Hexagonal W3TaS4Se4 from first principles

W3TaS4Se4 was modelled from W3VS4Se4 (P-6m2; itself made from WS2 by substitution) by replacing V by Ta.

PBE+D3(BJ): plane-wave DFT (VASP), gave the structure

Computing times, on virtual CPUs of a shared server
Method | k-points | One run
PBE+D3(BJ) (VASP) | 12×12×2 | 3.1 min on 6 CPUs
One run is the wall time to compute the 12-atom cell from scratch, at fixed geometry with those k-points, plus any analysis of its bands, orbitals and charges, which differs between methods.

The density of states is a broadened average over interpolated bands, and can be 20% or more from the value at the Fermi level itself. The orbitals' densities at the program's own Fermi level add up to more than the PBE+D3(BJ) density of states. Two such values in three are over 10% too low, and some by half. The formation energy's elemental references include the S8 molecule.

The crystal is hexagonal (P-6m2). Its primitive cell in POSCAR format:
W3TaS4Se4
1.0
3.2522 0 0
-1.6261 2.8165 0
0 0 24.775
S Ta Se W
4 1 4 3
Direct
0.3333 0.6667 0.9378
0.3333 0.6667 0.0622
0.3333 0.6667 0.4361
0.3333 0.6667 0.5639
0.6667 0.3333 0.5
0.6667 0.3333 0.6814
0.6667 0.3333 0.8184
0.6667 0.3333 0.1816
0.6667 0.3333 0.3186
0.3333 0.6667 0.7499
0.6667 0.3333 0
0.3333 0.6667 0.2501

Formation energy (eV/atom): PBE+D3(BJ) gives −0.799
Volume per atom (Å³): PBE+D3(BJ) gives 18.91
Density of states within 0.4 eV of E_F (states/eV per atom): PBE+D3(BJ) gives 0.21

It has no band gap in PBE+D3(BJ).